Relaxed structures: GeSb2Se2Te2

One point defect at a time was put into GeSb2Se2Te2: Sb vacancy (site 2 of 2); Te vacancy (3-fold site); Te interstitial. The perfect cell has 28 atoms. Its lattice was held, and the atoms relaxed.

A neutral Sb vacancy (site 2 of 2) in GeSb2Se2Te2 (R3m), 28-atom cell, relaxed in rev-vdW-DF2 (VASP):
{"group": "R3m", "cell": {"a": 8.302, "c": 40.047}, "sites": [["Ge", "3a", 0, 0, 0.4209], ["Ge", "9b", 0.0064, 0.5032, 0.4337], ["Sb", "3a", 0, 0, 0.58], ["Sb", "9b", 0.0009, 0.5005, 0.5745], ["Sb", "9b", 0.0039, 0.502, 0.0006], ["Se", "3a", 0, 0, 0.1313], ["Se", "3a", 0, 0, 0.2884], ["Se", "9b", 0.0027, 0.5013, 0.2885], ["Se", "9b", 0.1681, 0.3363, 0.4626], ["Te", "3a", 0, 0, 0.7119], ["Te", "3a", 0, 0, 0.8632], ["Te", "9b", 0.0097, 0.5049, 0.7108], ["Te", "9b", 0.1689, 0.3377, 0.1977]]}

A neutral Te vacancy (3-fold site) in GeSb2Se2Te2 (R3m), 28-atom cell, relaxed in rev-vdW-DF2 (VASP):
27
Lattice="8.3018 0 0 4.1509 -7.1896 0 0 -4.7931 -13.3489" pbc="T T T"
Sb 6.2 -8.352 -13.259
Sb 4.157 -4.815 -13.259
Sb 8.306 -4.777 -13.271
Se 6.21 -10.781 -11.488
Se 10.374 -10.771 -11.546
Se 8.301 -7.18 -11.546
Se 4.178 -7.161 -11.367
Sb 6.109 -6.046 -9.757
Sb 8.338 -9.552 -9.576
Sb 4.201 -9.889 -9.517
Sb 1.827 -5.777 -9.517
Te 6.185 -8.41 -7.904
Te 10.411 -8.356 -7.895
Te 4.1 -4.798 -7.904
Se 8.308 -7.152 -5.254
Se 6.251 -3.589 -5.254
Se 4.14 -7.183 -5.227
Se 2.057 -3.592 -5.237
Ge 6.233 -5.974 -4.042
Ge 10.367 -5.971 -4.006
Ge 4.159 -2.379 -4.033
Ge 8.303 -2.396 -4.006
Te 4.165 -4.789 -1.77
Te 8.267 -4.8 -1.753
Te 2.075 -1.168 -1.77
Te 6.227 -1.185 -1.732
Sb 10.331 -3.608 -0.049

A neutral Te interstitial in GeSb2Se2Te2 (R3m), 28-atom cell, relaxed in rev-vdW-DF2 (VASP):
29
Lattice="8.3018 0 0 4.1509 -7.1896 0 0 -4.7931 -13.3489" pbc="T T T"
Sb 10.267 -8.329 -13.307
Se 6.225 -10.789 -11.673
Se 10.245 -10.795 -11.682
Se 4.09 -7.078 -11.682
Se 8.23 -7.154 -11.551
Sb 4.118 -9.573 -10.054
Sb 8.26 -9.603 -9.783
Sb 2.064 -5.956 -9.783
Sb 6.155 -5.956 -9.738
Te 10.438 -8.428 -8.158
Te 6.036 -8.476 -8.142
Te 8.278 -4.592 -8.142
Te 4.097 -4.768 -7.946
Te 7.258 -6.593 -5.837
Se 9.364 -7.808 -5.166
Se 2.026 -3.572 -5.208
Se 4.123 -7.005 -4.998
Se 6.047 -3.671 -4.998
Ge 8.312 -2.408 -3.912
Ge 10.465 -5.862 -3.821
Ge 4.078 -2.545 -3.821
Ge 5.993 -5.862 -3.626
Te 8.252 -4.734 -1.834
Te 1.995 -1.193 -1.834
Te 6.19 -1.183 -1.807
Te 4.048 -4.739 -1.694
Sb 8.262 -7.172 -0.038
Sb 6.217 -3.554 -0.003
Sb 8.257 -0.02 -0.003
